Relaxed structures from a DFT study of Pt on Al's site in AlN (P63mc)

They can include metastable forms and reference structures, such as a clean host or a free molecule. Learned potentials proposed many of the starting structures, and made any amorphous part.

A periodic cell (Al31N32Pt, charge +1, atomic moments summing to 1.6 μB), relaxed in r2SCAN:
64
Lattice="7.7677 2.6908 -4.9791 -1.5535 8.0724 -4.9791 7.7677 2.6908 4.9791" pbc="T T T"
N 4.66 9.862 -8.045
N 7.769 9.857 -8.041
Al 3.109 8.963 -7.458
Al 6.211 8.97 -7.454
N 4.661 6.277 -5.561
N 7.764 6.491 -5.592
N 3.13 8.969 -5.564
N 6.208 8.991 -5.564
N 9.331 8.988 -5.567
N 10.863 11.641 -5.566
Pt 7.769 4.488 -5.094
Al 3.102 7.177 -4.976
Al 4.665 9.873 -4.978
Al 7.769 9.861 -4.981
Al 10.874 9.866 -4.965
Al 4.596 4.502 -4.948
Al 6.164 7.223 -4.947
Al 9.365 7.221 -4.949
Al 12.411 12.496 -4.949
N 1.557 4.488 -3.082
N 4.65 4.489 -3.062
N 7.767 4.486 -3.054
N 10.883 4.487 -3.063
N 3.107 7.175 -3.081
N 6.204 7.182 -3.061
N 9.323 7.177 -3.066
N 12.416 7.181 -3.085
N 4.659 9.86 -3.083
N 7.769 9.855 -3.084
N 10.874 9.867 -3.068
N 13.97 9.874 -3.085
Al -0.004 3.645 -2.511
Al 3.099 3.582 -2.482
Al 6.176 3.568 -2.479
Al 9.359 3.566 -2.475
Al 1.566 6.279 -2.482
Al 4.651 6.283 -2.476
Al 7.764 6.321 -2.477
Al 10.872 6.28 -2.477
Al 3.113 8.958 -2.482
Al 6.213 8.977 -2.481
Al 9.327 8.97 -2.48
Al 12.425 8.97 -2.483
N 1.735 0.79 -0.614
N 3.106 3.587 -0.583
N 6.22 3.601 -0.577
N 9.308 3.594 -0.575
N 13.798 6.174 -0.614
N 4.654 6.281 -0.583
N 7.759 6.267 -0.576
N 10.853 6.271 -0.586
N 9.332 8.947 -0.586
N 6.214 8.969 -0.582
Al 3.169 1.811 0.031
Al 4.655 4.497 -0.002
Al 7.765 4.486 0.037
Al 10.879 4.485 -0.002
Al 6.199 7.173 -0.002
Al 9.319 7.166 0.001
Al 7.784 9.802 0.031
N 10.884 4.487 1.895
N 7.766 4.486 2.02
Al 6.163 3.562 2.469
Al 9.37 3.558 2.465

A periodic cell (Al31N32Pt, charge +3), relaxed in r2SCAN:
64
Lattice="7.7677 2.6908 -4.9791 -1.5535 8.0724 -4.9791 7.7677 2.6908 4.9791" pbc="T T T"
N 4.649 9.868 -8.026
N 7.756 9.867 -8.031
Al 3.092 8.962 -7.452
Al 6.204 8.971 -7.444
N 4.655 6.281 -5.554
N 7.766 6.366 -5.58
N 3.095 8.968 -5.555
N 6.21 8.972 -5.552
N 9.307 8.979 -5.558
N 10.859 11.667 -5.558
Pt 7.749 4.496 -5.112
Al 3.094 7.183 -4.957
Al 4.654 9.865 -4.975
Al 7.756 9.865 -4.967
Al 10.868 9.87 -4.954
Al 4.572 4.534 -4.916
Al 6.126 7.227 -4.915
Al 9.396 7.232 -4.914
Al 12.416 12.464 -4.914
N 1.55 4.497 -3.074
N 7.754 4.492 -3.115
N 10.868 4.493 -3.052
N 3.099 7.18 -3.065
N 12.409 7.185 -3.07
N 4.648 9.863 -3.075
N 7.756 9.863 -3.066
N 10.863 9.873 -3.064
N 13.963 9.878 -3.071
N 4.645 4.494 -3.049
N 6.198 7.184 -3.049
N 9.314 7.184 -3.047
Al 3.09 3.591 -2.473
Al 6.15 3.565 -2.458
Al 9.364 3.563 -2.456
Al 1.557 6.285 -2.477
Al 4.641 6.289 -2.458
Al 7.756 6.345 -2.458
Al 10.869 6.286 -2.465
Al 3.103 8.962 -2.477
Al 6.202 8.982 -2.472
Al 9.319 8.986 -2.472
Al 12.412 8.978 -2.481
N 1.6 0.869 -0.6
N 3.099 3.592 -0.573
N 6.214 3.596 -0.571
N 9.306 3.596 -0.57
N 13.906 6.235 -0.601
N 4.645 6.287 -0.569
N 7.76 6.274 -0.572
N 10.869 6.28 -0.573
N 6.205 8.973 -0.573
N 9.315 8.979 -0.576
Al 4.653 4.505 0.005
Al 7.76 4.489 0.021
Al 10.869 4.495 0.012
Al 6.191 7.171 0.004
Al 9.319 7.18 0.004
Al 3.179 1.843 0.06
Al 7.761 9.778 0.06
N 10.872 4.495 1.913
N 7.754 4.494 1.975
Al 6.17 3.573 2.407
Al 9.342 3.576 2.405
Al 7.757 6.326 2.406

A periodic cell (Al31N32Pt, charge -1, atomic moments summing to 1.6 μB), relaxed in r2SCAN:
64
Lattice="7.7677 2.6908 -4.9791 -1.5535 8.0724 -4.9791 7.7677 2.6908 4.9791" pbc="T T T"
N 4.655 9.879 -8.052
N 7.771 9.857 -8.041
Al 3.109 8.977 -7.456
Al 6.204 8.979 -7.457
N 4.636 6.293 -5.559
N 7.71 6.479 -5.616
N 3.162 8.977 -5.561
N 6.2 8.999 -5.567
N 9.336 8.973 -5.564
N 10.877 11.644 -5.563
Pt 7.965 4.369 -5.021
Al 4.617 4.505 -4.962
Al 3.088 7.186 -4.978
Al 6.174 7.204 -4.963
Al 9.3 7.167 -4.969
Al 4.671 9.885 -4.963
Al 7.772 9.851 -4.987
Al 10.869 9.869 -4.964
Al 12.426 12.578 -4.97
N 1.548 4.481 -3.072
N 4.637 4.495 -3.063
N 10.884 4.484 -3.062
N 3.098 7.181 -3.076
N 6.192 7.19 -3.064
N 9.309 7.172 -3.073
N 12.402 7.193 -3.086
N 7.764 9.839 -3.101
N 4.66 9.872 -3.072
N 10.861 9.873 -3.064
N 13.952 9.88 -3.086
N 7.744 4.498 -2.832
Al -0.023 3.599 -2.487
Al 3.094 3.584 -2.482
Al 6.186 3.593 -2.465
Al 9.318 3.588 -2.475
Al 1.555 6.271 -2.476
Al 4.65 6.285 -2.481
Al 7.749 6.3 -2.467
Al 10.863 6.28 -2.477
Al 3.114 8.971 -2.475
Al 6.21 8.981 -2.482
Al 9.314 8.961 -2.477
Al 12.415 8.976 -2.476
N 1.901 0.696 -0.714
N 3.1 3.587 -0.585
N 6.185 3.595 -0.557
N 9.337 3.577 -0.563
N 13.779 6.226 -0.636
N 4.648 6.284 -0.586
N 7.745 6.3 -0.559
N 10.843 6.275 -0.587
N 9.342 8.916 -0.582
N 6.211 8.974 -0.585
Al 3.162 1.796 0.017
Al 4.64 4.497 0.007
Al 7.763 4.488 -0.023
Al 10.888 4.488 -0.008
Al 6.192 7.185 0.006
Al 9.31 7.155 0.016
Al 7.793 9.817 0.017
N 7.768 4.483 1.898
N 10.896 4.5 1.878
Al 9.355 3.567 2.442
Al 6.192 3.599 2.494

A periodic cell (Al31N32Pt, charge -3), relaxed in r2SCAN:
64
Lattice="7.7677 2.6908 -4.9791 -1.5535 8.0724 -4.9791 7.7677 2.6908 4.9791" pbc="T T T"
N 4.625 9.817 -7.999
N 7.777 9.856 -8.025
Al 3.075 8.968 -7.435
Al 6.205 8.966 -7.44
N 7.769 6.502 -5.669
N 4.634 6.298 -5.563
N 3.116 8.97 -5.55
N 6.211 8.985 -5.557
N 9.358 8.982 -5.553
N 10.904 11.651 -5.546
Al 6.233 7.141 -4.97
Al -0.035 7.234 -4.964
Al 3.087 7.19 -4.966
Al 9.293 7.166 -4.975
Al 7.782 9.84 -4.963
Al 4.657 9.867 -5.011
Al 10.88 9.884 -4.959
Al 4.718 4.497 -4.948
Al 12.476 12.652 -4.937
Pt 7.385 4.266 -4.589
N 1.552 4.493 -3.077
N 10.903 4.492 -3.059
N 3.101 7.188 -3.064
N 6.203 7.192 -3.056
N 9.32 7.202 -3.066
N 12.379 7.214 -3.14
N 4.668 9.841 -3.138
N 7.756 9.849 -3.083
N 10.849 9.871 -3.059
N 13.943 9.876 -3.082
N 4.59 4.496 -3.026
Al 6.235 3.606 -2.552
Al 3.072 3.582 -2.468
N 7.861 4.54 -2.509
Al 1.556 6.266 -2.464
Al 4.654 6.283 -2.482
Al 10.873 6.292 -2.468
Al 3.138 8.99 -2.462
Al 6.201 8.988 -2.484
Al 9.302 8.985 -2.455
Al 12.409 8.973 -2.479
Al 9.375 3.575 -2.431
Al 7.774 6.334 -2.438
N 13.668 6.13 -0.868
N 1.751 0.805 -0.695
N 3.086 3.585 -0.578
N 6.16 3.577 -0.578
N 4.657 6.297 -0.591
N 10.846 6.298 -0.574
N 6.206 8.978 -0.591
N 9.316 8.969 -0.562
N 9.404 3.548 -0.523
N 7.752 6.37 -0.528
Al 7.778 4.498 -0.167
Al 3.086 1.787 0.007
Al 4.633 4.494 -0.034
Al 10.916 4.501 0.014
Al 6.194 7.209 0.019
Al 9.318 7.196 0.027
N 7.764 4.496 1.805
N 10.879 4.503 1.894
Al 6.197 3.597 2.351
Al 9.3 3.6 2.481
Al 7.752 6.27 2.486

A periodic cell (Al31N32Pt, charge -2, atomic moments summing to 0.8 μB), relaxed in r2SCAN:
64
Lattice="7.7677 2.6908 -4.9791 -1.5535 8.0724 -4.9791 7.7677 2.6908 4.9791" pbc="T T T"
N 4.639 9.874 -8.055
N 7.76 9.85 -8.042
Al 6.188 8.977 -7.462
Al 3.085 8.98 -7.449
N 0.354 8.698 -5.781
N 4.619 6.287 -5.559
N 7.688 6.504 -5.61
N 3.123 8.986 -5.554
N 6.176 9.001 -5.578
N 9.336 8.954 -5.563
N 10.874 11.619 -5.562
Al 9.293 7.12 -4.961
Al 3.069 7.19 -4.98
Al 6.156 7.207 -4.965
Al 7.764 9.838 -5.014
Al 4.643 9.883 -4.971
Al 10.859 9.855 -4.965
Al 12.413 12.587 -4.983
Pt 8.233 4.486 -4.896
N 1.535 4.474 -3.071
N 4.626 4.494 -3.081
N 3.089 7.173 -3.077
N 6.178 7.194 -3.067
N 9.311 7.183 -3.058
N 12.4 7.197 -3.088
N 7.75 9.823 -3.135
N 4.658 9.861 -3.087
N 10.85 9.873 -3.062
N 13.941 9.876 -3.084
N 10.904 4.484 -3.039
N 7.704 4.533 -2.777
Al -0.033 3.582 -2.472
Al 3.088 3.582 -2.494
Al 6.171 3.594 -2.48
Al 9.295 3.612 -2.52
Al 1.546 6.262 -2.471
Al 4.642 6.276 -2.487
Al 7.742 6.319 -2.459
Al 10.865 6.28 -2.473
Al 3.118 8.966 -2.473
Al 6.201 8.982 -2.488
Al 9.299 8.969 -2.473
Al 12.404 8.974 -2.473
N 13.774 6.185 -0.662
N 3.121 3.605 -0.607
N 6.174 3.589 -0.569
N 9.331 3.568 -0.583
N 4.646 6.279 -0.589
N 7.738 6.313 -0.552
N 10.831 6.272 -0.587
N 9.329 8.909 -0.575
N 6.196 8.961 -0.589
Al 7.754 4.487 -0.055
Al 3.058 1.809 0.022
Al 4.642 4.491 0.006
Al 10.885 4.477 -0.03
Al 6.184 7.183 0.009
Al 9.305 7.152 0.02
Al 12.412 7.168 -0.007
Al 7.766 9.814 0.01
N 7.751 4.482 1.866
N 10.881 4.499 1.856
Al 9.327 3.559 2.4
Al 6.194 3.589 2.513

A periodic cell (Al31N32Pt, atomic moments summing to 2.4 μB), relaxed in r2SCAN:
64
Lattice="7.7677 2.6908 -4.9791 -1.5535 8.0724 -4.9791 7.7677 2.6908 4.9791" pbc="T T T"
N 4.658 9.872 -8.053
N 7.771 9.866 -8.05
Al 3.107 8.967 -7.463
Al 6.212 8.975 -7.461
N 4.659 6.279 -5.562
N 7.763 6.472 -5.64
N 3.129 8.966 -5.568
N 6.208 8.992 -5.569
N 9.333 8.983 -5.569
N 10.868 11.642 -5.569
Al 3.104 7.177 -4.978
Al 6.188 7.207 -4.968
Al 9.341 7.2 -4.968
Al 4.662 9.867 -4.971
Al 7.772 9.856 -4.974
Al 10.875 9.866 -4.971
Al 12.416 12.527 -4.968
Pt 7.766 4.484 -4.931
N 1.564 4.49 -3.084
N 4.658 4.484 -3.071
N 10.877 4.481 -3.071
N 3.11 7.173 -3.08
N 6.213 7.178 -3.071
N 9.315 7.174 -3.073
N 12.408 7.185 -3.084
N 7.767 9.85 -3.085
N 4.66 9.853 -3.084
N 10.873 9.867 -3.073
N 13.963 9.878 -3.084
N 7.767 4.485 -2.82
Al 3.102 3.585 -2.485
Al 1.561 6.276 -2.485
Al 4.661 6.278 -2.485
Al 10.868 6.276 -2.482
Al 3.113 8.963 -2.485
Al 6.214 8.973 -2.485
Al 9.323 8.969 -2.484
Al 12.425 8.971 -2.483
Al 6.184 3.573 -2.442
Al 9.35 3.57 -2.441
Al 7.765 6.311 -2.442
N 1.721 0.8 -0.661
N 13.811 6.184 -0.661
N 3.105 3.587 -0.585
N 6.192 3.585 -0.551
N 9.335 3.579 -0.551
N 4.656 6.28 -0.59
N 7.759 6.298 -0.551
N 10.851 6.271 -0.59
N 6.213 8.971 -0.585
N 9.335 8.951 -0.589
Al 3.144 1.799 0.011
Al 4.647 4.494 0.007
Al 7.764 4.486 -0.011
Al 10.885 4.485 0.005
Al 6.199 7.181 0.007
Al 9.321 7.174 0.008
Al 12.387 7.181 0.011
Al 7.781 9.831 0.011
N 7.765 4.486 1.904
N 10.888 4.492 1.894
Al 6.195 3.581 2.448
Al 9.336 3.579 2.447
Al 7.763 6.297 2.448

A periodic cell (Al31N32Pt, charge +2, atomic moments summing to 0.8 μB), relaxed in r2SCAN:
64
Lattice="7.7677 2.6908 -4.9791 -1.5535 8.0724 -4.9791 7.7677 2.6908 4.9791" pbc="T T T"
N 4.662 9.869 -8.044
N 7.77 9.855 -8.037
Al 3.11 8.964 -7.46
Al 6.211 8.968 -7.454
N 4.647 6.286 -5.563
N 7.719 6.402 -5.585
N 3.131 8.97 -5.564
N 6.213 8.977 -5.562
N 9.318 8.972 -5.565
N 10.87 11.66 -5.565
Pt 7.814 4.457 -5.136
Al 3.096 7.181 -4.971
Al 4.669 9.872 -4.976
Al 7.765 9.858 -4.978
Al 10.873 9.866 -4.961
Al 4.577 4.532 -4.933
Al 6.131 7.222 -4.932
Al 9.367 7.212 -4.938
Al 12.419 12.498 -4.938
N 1.55 4.483 -3.075
N 4.647 4.492 -3.056
N 7.779 4.478 -3.092
N 10.886 4.487 -3.058
N 3.103 7.177 -3.075
N 6.2 7.182 -3.056
N 9.319 7.172 -3.065
N 12.412 7.184 -3.087
N 4.66 9.869 -3.076
N 7.769 9.853 -3.081
N 10.869 9.869 -3.07
N 13.966 9.874 -3.087
Al 3.096 3.581 -2.479
Al 6.168 3.568 -2.476
Al 9.371 3.558 -2.47
Al 1.566 6.274 -2.481
Al 4.645 6.286 -2.469
Al 7.761 6.327 -2.476
Al 10.874 6.281 -2.475
Al 3.116 8.96 -2.481
Al 6.214 8.981 -2.479
Al 9.327 8.969 -2.481
Al 12.418 8.975 -2.486
N 1.723 0.799 -0.605
N 3.098 3.58 -0.579
N 6.22 3.601 -0.579
N 9.312 3.592 -0.576
N 4.649 6.285 -0.582
N 7.759 6.265 -0.578
N 10.866 6.274 -0.583
N 13.849 6.258 -0.606
N 9.331 8.947 -0.585
N 6.216 8.98 -0.579
Al 3.198 1.819 0.049
Al 4.652 4.503 -0.005
Al 7.768 4.483 0.027
Al 10.88 4.489 0.001
Al 6.194 7.173 -0.005
Al 9.32 7.164 0.003
Al 7.791 9.774 0.049
N 10.887 4.489 1.897
N 7.773 4.48 2.01
Al 6.164 3.577 2.436
Al 9.378 3.555 2.434
Al 7.752 6.325 2.437

A periodic cell (Al31N32Pt, charge -2, atomic moments summing to 0.8 μB), relaxed in r2SCAN:
64
Lattice="7.7677 2.6908 -4.9791 -1.5535 8.0724 -4.9791 7.7677 2.6908 4.9791" pbc="T T T"
N 7.779 9.837 -8.021
N 4.65 9.87 -8.044
Al 6.203 8.973 -7.453
Al 3.097 8.982 -7.444
N 0.397 8.741 -5.789
N 4.631 6.295 -5.556
N 7.72 6.498 -5.622
N 6.19 9.006 -5.569
N 9.351 8.968 -5.558
N 10.891 11.635 -5.558
N 3.145 8.988 -5.547
Al 9.29 7.142 -4.971
Al -0.022 7.174 -4.956
Al 3.076 7.192 -4.977
Al 6.189 7.199 -4.975
Al 7.776 9.846 -5.011
Al 4.661 9.886 -4.961
Al 10.871 9.868 -4.961
Al 12.442 12.6 -4.97
Pt 8.127 4.268 -4.861
N 1.549 4.476 -3.076
N 4.631 4.497 -3.071
N 3.099 7.179 -3.074
N 6.188 7.194 -3.071
N 9.311 7.181 -3.065
N 12.403 7.2 -3.085
N 7.76 9.833 -3.128
N 4.665 9.873 -3.075
N 10.856 9.877 -3.057
N 13.947 9.875 -3.085
N 10.904 4.488 -3.043
N 7.702 4.521 -2.773
Al -0.02 3.594 -2.464
Al 3.092 3.584 -2.489
Al 6.17 3.586 -2.464
Al 9.297 3.6 -2.524
Al 1.56 6.261 -2.467
Al 4.652 6.283 -2.485
Al 7.746 6.315 -2.465
Al 10.865 6.285 -2.475
Al 3.125 8.971 -2.467
Al 6.21 8.983 -2.489
Al 9.304 8.971 -2.466
Al 12.411 8.978 -2.47
N 3.111 3.6 -0.595
N 6.177 3.593 -0.556
N 9.34 3.576 -0.58
N 13.767 6.211 -0.641
N 4.653 6.283 -0.586
N 7.744 6.306 -0.557
N 10.83 6.28 -0.591
N 9.322 8.927 -0.569
N 6.204 8.958 -0.596
Al 3.099 1.813 0.023
Al 4.641 4.496 0.009
Al 7.761 4.487 -0.042
Al 10.896 4.487 -0.032
Al 6.195 7.185 0.009
Al 9.303 7.165 0.017
Al 12.393 7.185 0.004
N 7.762 4.488 1.881
N 10.9 4.507 1.851
Al 9.348 3.572 2.394
Al 6.199 3.601 2.516

A periodic cell (Al31N32Pt, charge -3), relaxed in r2SCAN:
64
Lattice="7.7677 2.6908 -4.9791 -1.5535 8.0724 -4.9791 7.7677 2.6908 4.9791" pbc="T T T"
N 4.634 9.845 -8.044
N 7.78 9.828 -8.037
Al 3.08 8.968 -7.451
Al 6.201 8.963 -7.458
N 7.741 6.504 -5.733
N 4.63 6.285 -5.568
N 9.351 8.946 -5.561
N 3.1 8.964 -5.559
N 6.186 8.98 -5.571
N 10.898 11.629 -5.561
Al 4.689 4.478 -4.986
Al 6.223 7.138 -4.986
Al 9.27 7.108 -4.974
Al -0.034 7.224 -4.974
Al 3.078 7.181 -4.978
Al 7.777 9.825 -4.994
Al 4.636 9.853 -4.978
Al 10.868 9.859 -4.972
Al 12.451 12.615 -4.976
Pt 7.82 4.458 -4.527
N 1.565 4.48 -3.105
N 4.628 4.48 -3.073
N 10.905 4.475 -3.058
N 3.101 7.168 -3.075
N 6.193 7.188 -3.072
N 9.318 7.194 -3.063
N 12.386 7.198 -3.106
N 4.662 9.844 -3.102
N 7.753 9.829 -3.114
N 10.853 9.868 -3.07
N 13.93 9.875 -3.107
Al 3.085 3.576 -2.493
Al 6.188 3.572 -2.484
Al 9.327 3.573 -2.495
Al 1.556 6.245 -2.472
Al 4.659 6.268 -2.495
Al 7.76 6.287 -2.488
Al 10.865 6.275 -2.479
Al 3.128 8.967 -2.472
Al 6.205 8.976 -2.492
Al 9.299 8.976 -2.472
Al 12.408 8.969 -2.484
N 7.753 4.478 -2.392
N 1.753 0.77 -0.775
N 13.767 6.172 -0.748
N 9.402 3.529 -0.552
N 3.084 3.579 -0.6
N 4.651 6.272 -0.6
N 10.844 6.281 -0.592
N 6.203 8.977 -0.599
N 9.314 8.96 -0.58
N 6.118 3.546 -0.545
N 7.745 6.366 -0.548
Al 7.76 4.479 -0.214
Al 3.037 1.784 0.005
Al 4.618 4.476 -0.004
Al 10.905 4.481 -0.017
Al 6.189 7.199 -0.004
Al 9.311 7.185 -0.001
N 7.753 4.482 1.782
N 10.891 4.5 1.863
Al 6.208 3.595 2.432
Al 9.304 3.588 2.408
Al 7.749 6.264 2.427

A periodic cell (Al31N32Pt, charge -3), relaxed in r2SCAN:
64
Lattice="7.7677 2.6908 -4.9791 -1.5535 8.0724 -4.9791 7.7677 2.6908 4.9791" pbc="T T T"
N 4.637 9.859 -8.061
N 7.762 9.823 -8.029
Al 3.08 8.978 -7.441
Al 6.189 8.958 -7.45
N 7.642 6.723 -5.658
N 0.345 8.639 -5.668
N 4.611 6.298 -5.558
N 3.116 8.985 -5.551
N 6.151 9.046 -5.567
N 10.879 11.625 -5.555
N 9.35 8.965 -5.547
Pt 8.293 4.775 -5.231
Al 9.309 7.101 -4.979
Al 3.054 7.191 -4.974
Al 7.768 9.839 -4.979
Al 4.621 9.902 -4.96
Al 10.867 9.859 -4.959
Al 12.42 12.59 -4.988
Al 6.115 7.258 -4.95
N 1.553 4.462 -3.079
N 4.645 4.492 -3.098
N 10.891 4.483 -3.058
N 3.084 7.166 -3.069
N 6.176 7.19 -3.061
N 9.32 7.185 -3.065
N 12.398 7.198 -3.079
N 4.646 9.85 -3.076
N 7.746 9.845 -3.097
N 10.854 9.874 -3.056
N 13.946 9.862 -3.092
N 7.749 4.469 -2.69
Al 3.103 3.584 -2.482
Al 6.193 3.583 -2.489
Al 9.316 3.579 -2.503
Al 1.544 6.239 -2.451
Al 4.645 6.269 -2.486
Al 7.757 6.271 -2.51
Al 10.863 6.275 -2.476
Al 3.104 8.964 -2.47
Al 6.204 8.981 -2.477
Al 9.295 8.966 -2.472
Al 12.413 8.975 -2.473
N 13.801 6.189 -0.674
N 9.377 3.543 -0.582
N 3.185 3.645 -0.611
N 6.147 3.577 -0.58
N 4.655 6.293 -0.59
N 7.748 6.328 -0.583
N 10.846 6.255 -0.586
N 9.345 8.883 -0.577
N 6.197 8.957 -0.58
Al 7.759 4.469 -0.18
Al 3.037 1.833 -0.001
Al 4.669 4.513 0.016
Al 10.884 4.466 0.002
Al 9.314 7.13 0.015
Al 6.202 7.175 0.007
Al 12.431 7.167 -0.021
Al 7.784 9.755 0.037
N 7.719 4.457 1.744
N 10.872 4.495 1.889
Al 6.208 3.595 2.491
Al 9.275 3.619 2.514
Al 7.766 6.216 2.523

A periodic cell (Al77N78Pt, charge +1, atomic moments summing to 1.6 μB), relaxed in r2SCAN:
156
Lattice="10.8748 2.6908 4.9791 6.2141 5.3816 -9.9581 -1.5535 8.0724 9.9581" pbc="T T T"
Al 7.807 6.256 -7.459
N 4.667 6.283 -5.573
N 7.759 6.282 -5.57
N 10.87 6.274 -5.549
Al 4.664 4.485 -4.968
Al 7.766 4.485 -4.962
Al 6.214 7.176 -4.962
Al 9.321 7.175 -4.964
Al 12.419 7.17 -4.96
N 4.665 4.49 -3.07
N 7.769 4.489 -3.062
N 6.214 7.176 -3.071
N 9.318 7.171 -3.063
N 12.425 7.173 -3.056
N 15.534 7.164 -3.064
N 7.764 9.857 -3.073
N 10.868 9.866 -3.065
N 13.969 9.868 -3.065
Al 3.116 3.592 -2.482
Al 6.216 3.588 -2.479
Al 4.664 6.281 -2.474
Al 7.763 6.281 -2.473
Al 10.871 6.275 -2.465
Al 13.975 6.27 -2.472
Al 15.495 8.947 -2.484
Al 6.215 8.966 -2.474
Al 9.318 8.966 -2.477
Al 12.413 8.967 -2.47
N 3.114 3.591 -0.58
N 6.217 3.588 -0.579
N 4.664 6.281 -0.577
N 7.766 6.279 -0.576
N 10.876 6.269 -0.55
N 13.985 6.279 -0.577
N 6.216 8.966 -0.576
N 9.325 8.961 -0.579
N 12.43 8.968 -0.575
N 7.786 11.635 -0.58
N 4.663 11.654 -0.578
N 10.878 11.654 -0.575
N 13.98 11.66 -0.576
Al 3.179 1.812 0.03
Al 1.603 4.534 0.028
Al 4.672 4.492 0.013
Al 7.762 4.489 0.009
Al 10.877 4.483 0.037
Al 3.119 7.188 0.017
Al 6.215 7.176 0.016
Al 9.315 7.177 0.009
Al 12.437 7.18 0.009
Al 4.664 9.855 0.016
Al 7.776 9.85 0.015
Al 10.874 9.863 0.014
Al 13.981 9.87 0.01
Al 6.235 12.489 0.03
Al 9.329 12.552 0.014
Al 12.425 12.554 0.015
N 0 1.794 1.912
N 3.118 1.796 1.915
N 1.56 4.492 1.913
N 4.656 4.487 1.911
N 7.752 4.489 1.907
N 3.11 7.179 1.914
N 6.212 7.177 1.915
N 9.31 7.183 1.907
N 12.442 7.185 1.906
N 4.661 9.867 1.915
N 7.766 9.866 1.913
N 10.874 9.863 1.914
N 13.99 9.868 1.907
N 6.217 12.547 1.914
N 12.427 12.549 1.913
N 9.321 12.556 1.914
N 15.539 12.552 1.909
N 10.877 4.482 2.017
Al 3.111 3.59 2.512
Al 6.201 3.585 2.505
Al 9.272 3.557 2.465
Al 1.559 6.29 2.507
Al 4.659 6.281 2.505
Al 7.76 6.282 2.498
Al 10.876 6.335 2.464
Al 3.11 8.969 2.506
Al 6.214 8.97 2.505
Al 9.317 8.979 2.506
Al 12.436 8.982 2.501
Al 4.663 11.653 2.514
Al 7.776 11.654 2.512
Al 10.874 11.656 2.507
Al 13.983 11.659 2.502
Al 9.333 14.344 2.513
Al 12.423 14.335 2.507
N 9.14 3.483 4.366
N -0.003 3.58 4.383
N 3.099 3.585 4.404
N 6.181 3.583 4.404
N 1.553 6.276 4.402
N 4.654 6.28 4.403
N 7.758 6.281 4.401
N 10.874 6.486 4.365
N 3.108 8.969 4.403
N 6.212 8.973 4.405
N 9.306 8.995 4.405
N 12.441 8.997 4.401
N 4.661 11.66 4.407
N 7.763 11.668 4.408
N 10.867 11.657 4.407
N 13.985 11.665 4.403
N 12.41 14.325 4.407
Pt 10.878 4.483 4.857
Al 1.552 4.482 4.989
Al 4.641 4.489 4.997
Al 7.697 4.502 5.009
Al 3.104 7.176 4.995
Al 6.199 7.183 4.994
Al 9.268 7.223 5.007
Al 1.564 9.87 4.988
Al 4.66 9.866 4.995
Al 7.755 9.883 5.001
Al 10.872 9.871 4.997
Al 12.419 12.537 4.999
Al 9.319 12.555 5.003
Al 13.964 15.179 5.009
N 0.005 7.158 6.885
N 3.107 7.175 6.894
N 6.212 7.176 6.891
N 9.31 7.181 6.892
N 1.571 9.872 6.885
N 4.666 9.869 6.891
N 7.766 9.873 6.902
N 10.874 9.865 6.9
N 9.321 12.556 6.907
N 12.425 12.551 6.902
Al 0.054 8.939 7.444
Al 1.563 6.264 7.48
Al 4.66 6.277 7.486
Al 7.758 6.282 7.491
Al 10.873 6.324 7.473
Al 3.124 8.968 7.483
Al 6.214 8.97 7.483
Al 9.317 8.977 7.487
Al 7.766 11.665 7.495
Al 10.871 11.659 7.495
N 0.184 8.866 9.345
N 3.141 8.966 9.382
N 6.223 8.966 9.381
N 9.324 8.965 9.381
N 7.776 11.662 9.409
N 10.871 11.661 9.409
Al 9.317 7.171 9.969
Al 4.682 9.868 9.974
Al 7.771 9.854 9.968
Al 10.877 9.854 9.968
N 7.767 9.848 11.866
N 4.666 9.865 11.875
Al 9.324 8.96 12.456
